Relaxed structures: Ca2Au4Zn3Ga

In Ca2Au4Zn3Ga, one Au atom in 12 (site 3 of 3) was replaced by Ni or Ag. All runs used one cell of 30 atoms, in which the atoms and the lattice relaxed.

Ca2Au4Zn3Ga (C222), relaxed in r2SCAN:
{"group": "C222", "cell": {"a": 5.995, "b": 6.031, "c": 11.066}, "sites": [["Au", "2a", 0, 0, 0], ["Au", "2b", 0, 0.5, 0], ["Au", "4k", 0.25, 0.25, 0.6387], ["Ca", "4k", 0.25, 0.25, 0.2503], ["Ga", "2d", 0, 0, 0.5], ["Zn", "2c", 0, 0.5, 0.5], ["Zn", "4k", 0.25, 0.25, 0.8657]]}

Ca2Au4Zn3Ga (C222), relaxed in PBEsol:
{"group": "C222", "cell": {"a": 5.881, "b": 5.924, "c": 11.214}, "sites": [["Au", "2a", 0, 0, 0], ["Au", "2b", 0, 0.5, 0], ["Au", "4k", 0.25, 0.25, 0.6405], ["Ca", "4k", 0.25, 0.25, 0.2506], ["Ga", "2d", 0, 0, 0.5], ["Zn", "2c", 0, 0.5, 0.5], ["Zn", "4k", 0.25, 0.25, 0.8637]]}

Ca2Au4Zn3Ga (C222), relaxed in r2SCAN+rVV10:
{"group": "C222", "cell": {"a": 5.935, "b": 5.976, "c": 11.092}, "sites": [["Au", "2a", 0, 0, 0], ["Au", "2b", 0, 0.5, 0], ["Au", "4k", 0.25, 0.25, 0.6394], ["Ca", "4k", 0.25, 0.25, 0.2505], ["Ga", "2d", 0, 0, 0.5], ["Zn", "2c", 0, 0.5, 0.5], ["Zn", "4k", 0.25, 0.25, 0.8649]]}

Ca2Au4Zn3Ga (C222), relaxed in HSE06:
{"group": "C222", "cell": {"a": 5.98, "b": 6.031, "c": 11.339}, "sites": [["Au", "2a", 0, 0, 0], ["Au", "2b", 0, 0.5, 0], ["Au", "4k", 0.25, 0.25, 0.6406], ["Ca", "4k", 0.25, 0.25, 0.2539], ["Ga", "2d", 0, 0, 0.5], ["Zn", "2c", 0, 0.5, 0.5], ["Zn", "4k", 0.25, 0.25, 0.8645]]}

Ni substituting for Au (site 3 of 3) in Ca2Au4Zn3Ga (C222), 1 in 12, relaxed in r2SCAN:
30
Lattice="4.4889 4.4633 0 -8.8873 4.3722 0 0 0 10.0536" pbc="T T T"
Au -4.429 4.403 0.004
Zn -6.656 4.388 1.276
Zn -2.201 4.417 1.276
Zn 2.26 4.448 1.272
Ca 0.015 2.216 2.491
Ca 0.066 6.612 2.51
Ca -4.434 6.657 2.51
Au -6.671 4.401 3.758
Au -2.187 4.404 3.758
Au 2.26 4.448 3.763
Ga -4.429 4.403 5.035
Zn -2.184 6.634 5.048
Ga -0.003 0.154 5.131
Zn -2.079 2.198 5.132
Zn 2.11 2.235 5.132
Ga 0.033 4.279 5.131
Ni 0.015 2.216 6.245
Au 0.085 6.607 6.274
Au -4.453 6.662 6.274
Ca -6.654 4.388 7.564
Ca -2.203 4.417 7.564
Ca 2.26 4.448 7.557
Zn 0.015 2.216 8.539
Zn -4.437 6.644 8.781
Zn 0.068 6.625 8.781
Au 0 0.07 10.041
Au -2.146 2.201 10
Au 2.176 2.232 10
Au 0.03 4.363 10.041
Au -2.184 6.634 10.022

Ni substituting for Au (site 3 of 3) in Ca2Au4Zn3Ga (C222), 1 in 12, relaxed in PBEsol:
30
Lattice="4.4309 4.4082 0 -8.7671 4.3128 0 0 0 10.1219" pbc="T T T"
Zn -6.562 4.325 1.299
Zn -2.174 4.364 1.299
Zn 2.231 4.392 1.3
Ca 0.016 2.188 2.479
Ca 0.067 6.531 2.525
Ca -4.372 6.566 2.525
Au -6.586 4.348 3.769
Au -2.149 4.341 3.769
Au 2.231 4.392 3.777
Ga -4.368 4.345 5.066
Zn -2.152 6.549 5.078
Ga -0.005 0.173 5.164
Zn -2.031 2.167 5.164
Zn 2.063 2.21 5.164
Ga 0.037 4.203 5.164
Au 0.096 6.512 6.308
Au -4.4 6.585 6.308
Ni 0.016 2.188 6.364
Ca -6.574 4.339 7.614
Ca -2.161 4.35 7.614
Ca 2.231 4.392 7.618
Zn 0.016 2.188 8.658
Zn -4.362 6.544 8.796
Zn 0.057 6.553 8.796
Au 0.001 0.038 10.111
Au -2.147 2.172 10.079
Au 2.179 2.204 10.079
Au -4.368 4.345 10.113
Au 0.031 4.338 10.111
Au -2.152 6.549 10.084

Ni substituting for Au (site 3 of 3) in Ca2Au4Zn3Ga (C222), 1 in 12, relaxed in r2SCAN+rVV10:
30
Lattice="4.4494 4.4269 0 -8.8158 4.3433 0 0 0 10.0572" pbc="T T T"
Zn -6.603 4.358 1.28
Zn -2.185 4.385 1.28
Zn 2.239 4.413 1.287
Ca 0.014 2.2 2.489
Ca -4.4 6.605 2.514
Ca 0.062 6.564 2.514
Au -6.619 4.372 3.748
Au -2.169 4.371 3.748
Au 2.239 4.413 3.764
Ga -4.394 4.371 5.034
Zn -2.169 6.585 5.046
Ga -0.001 0.158 5.133
Zn -2.057 2.185 5.133
Zn 2.085 2.214 5.133
Ga 0.029 4.241 5.133
Ni 0.014 2.2 6.274
Au -4.421 6.614 6.277
Au 0.082 6.555 6.277
Ca -6.601 4.359 7.563
Ca -2.187 4.384 7.563
Ca 2.239 4.413 7.557
Zn 0.014 2.2 8.558
Zn -4.399 6.591 8.768
Zn 0.061 6.578 8.768
Au -0.003 0.06 10.044
Au -2.139 2.182 10.009
Au 2.167 2.217 10.009
Au 0.03 4.339 10.044
Au -2.169 6.585 10.024
Au -4.394 4.371 10.056

Ni substituting for Au (site 3 of 3) in Ca2Au4Zn3Ga (C222), 1 in 12, relaxed in HSE06 (doubtful: it relaxed to a cell whose proportions differ from the given one's by over 8%):
30
Lattice="4.5045 4.4924 0 -9.2649 4.7494 0 0 0 9.6903" pbc="T T T"
Au -4.675 4.664 0.023
Au -2.423 6.91 0.006
Zn -2.334 4.576 1.126
Zn -7.016 4.752 1.126
Zn 2.21 4.535 1.261
Ca -0.097 6.831 2.367
Ca -4.749 6.989 2.367
Ca -0.043 2.289 2.46
Au -2.401 4.639 3.636
Au -6.949 4.688 3.636
Au 2.21 4.535 3.783
Ga -4.675 4.664 4.879
Zn -2.423 6.91 4.874
Ga 0.057 0.064 4.97
Zn -2.298 2.384 4.963
Ga -0.143 4.514 4.97
Zn -7.053 6.943 4.963
Ni -0.043 2.289 5.693
Au -0.131 6.856 6.086
Au -4.714 6.963 6.086
Ca 2.21 4.535 7.265
Ca -6.91 4.658 7.368
Ca -2.44 4.67 7.368
Zn -0.043 2.289 8.008
Zn -0.048 6.787 8.629
Zn -4.798 7.033 8.629
Au -0.056 0.188 9.635
Au -2.152 2.276 9.617
Au 2.067 2.302 9.617
Au -0.029 4.39 9.635

Ag substituting for Au (site 3 of 3) in Ca2Au4Zn3Ga (C222), 1 in 12, relaxed in r2SCAN:
30
Lattice="4.1266 4.3463 0 -8.24 4.3339 0 0 0 11.1659" pbc="T T T"
Au -2.064 2.174 0.146
Au -6.172 6.502 0.146
Au -2.055 6.511 0.122
Zn -6.175 4.328 1.51
Zn -2.061 4.348 1.51
Zn 2.066 4.344 1.503
Ca -4.12 2.167 2.81
Ca 0.002 2.171 2.802
Ca -4.116 6.509 2.81
Au -6.172 4.324 4.029
Au 2.066 4.344 4.018
Au -2.064 4.352 4.029
Zn -2.043 2.17 5.51
Zn 2.048 2.173 5.51
Zn -2.055 6.511 5.545
Ga -4.118 4.338 5.639
Ga 0.006 4.343 5.62
Ga 4.125 4.346 5.62
Au -4.092 2.158 7.134
Ag 0.002 2.171 7.15
Au -4.143 6.518 7.134
Ca -6.165 4.308 8.359
Ca 2.066 4.344 8.387
Ca -2.07 4.368 8.359
Zn -4.111 2.169 9.654
Zn 0.002 2.171 9.68
Zn -4.125 6.507 9.654
Au -4.118 4.338 11.029
Au 0 4.35 11.035
Au -4.109 8.672 11.035

Ag substituting for Au (site 3 of 3) in Ca2Au4Zn3Ga (C222), 1 in 12, relaxed in PBEsol:
30
Lattice="4.0661 4.2636 0 -8.1333 4.2648 0 0 0 11.2577" pbc="T T T"
Au -2.035 2.136 0.111
Au -6.099 6.393 0.111
Au -2.034 6.396 0.089
Zn -6.097 4.257 1.539
Zn -2.036 4.272 1.539
Zn 2.033 4.264 1.534
Ca -4.065 2.132 2.824
Ca 0 2.132 2.819
Ca -4.069 6.396 2.824
Au -6.092 4.249 4.046
Au -2.042 4.279 4.046
Au 2.033 4.264 4.037
Zn -2.016 2.134 5.559
Zn 2.016 2.13 5.559
Zn -2.034 6.396 5.599
Ga -0.002 0.002 5.665
Ga -4.067 4.264 5.685
Ga 0.001 4.262 5.665
Au -4.037 2.121 7.208
Ag 0 2.132 7.219
Au -4.097 6.407 7.208
Ca -6.087 4.238 8.439
Ca -2.046 4.291 8.439
Ca 2.033 4.264 8.467
Zn -4.057 2.134 9.717
Zn 0 2.132 9.734
Zn -4.077 6.395 9.717
Au -4.067 4.264 11.154
Au -0.003 4.27 11.158
Au -4.065 8.523 11.158

Ag substituting for Au (site 3 of 3) in Ca2Au4Zn3Ga (C222), 1 in 12, relaxed in r2SCAN+rVV10:
30
Lattice="4.0843 4.312 0 -8.1573 4.3014 0 0 0 11.1788" pbc="T T T"
Au -2.042 2.157 0.142
Au -6.112 6.453 0.142
Au -2.035 6.461 0.117
Zn -6.113 4.295 1.52
Zn -2.041 4.315 1.52
Zn 2.044 4.31 1.514
Ca -4.078 2.151 2.811
Ca 0.002 2.154 2.803
Ca -4.075 6.459 2.811
Au -6.11 4.29 4.027
Au -2.044 4.32 4.027
Au 2.044 4.31 4.018
Zn -2.02 2.154 5.513
Zn 2.024 2.155 5.513
Zn -2.035 6.461 5.55
Ga -0.001 0.001 5.63
Ga -4.077 4.305 5.649
Ga 0.005 4.308 5.63
Au -4.049 2.141 7.148
Au -4.105 6.469 7.148
Ag 0.002 2.154 7.164
Ca -6.104 4.275 8.371
Ca -2.049 4.335 8.371
Ca 2.044 4.31 8.398
Zn -4.069 2.152 9.657
Zn 0.002 2.154 9.681
Zn -4.085 6.457 9.657
Au -4.077 4.305 11.046
Au 0.001 4.315 11.052
Au -4.07 8.607 11.052

Ag substituting for Au (site 3 of 3) in Ca2Au4Zn3Ga (C222), 1 in 12, relaxed in HSE06:
30
Lattice="4.1318 4.3603 0 -8.2466 4.3444 0 0 0 11.386" pbc="T T T"
Au -2.065 2.18 0.15
Au -6.176 6.52 0.15
Au -2.055 6.53 0.121
Zn -6.18 4.338 1.546
Zn -2.061 4.361 1.546
Zn 2.069 4.358 1.539
Ca -4.123 2.173 2.882
Ca 0.003 2.177 2.883
Ca -4.118 6.526 2.882
Au -6.173 4.331 4.091
Au -2.068 4.368 4.091
Au 2.069 4.358 4.08
Zn -2.052 2.176 5.618
Zn 2.057 2.179 5.618
Ga -4.12 4.35 5.75
Ga 0.006 4.367 5.719
Zn -2.055 6.53 5.665
Ga -4.115 8.693 5.719
Au -4.092 2.162 7.294
Ag 0.003 2.177 7.304
Au -4.149 6.538 7.294
Ca -6.168 4.315 8.503
Ca -2.073 4.384 8.503
Ca 2.069 4.358 8.533
Zn -4.111 2.175 9.84
Zn -4.13 6.524 9.84
Zn 0.003 2.177 9.872
Au -4.12 4.35 11.249
Au 0.002 4.365 11.254
Au -4.111 8.695 11.254
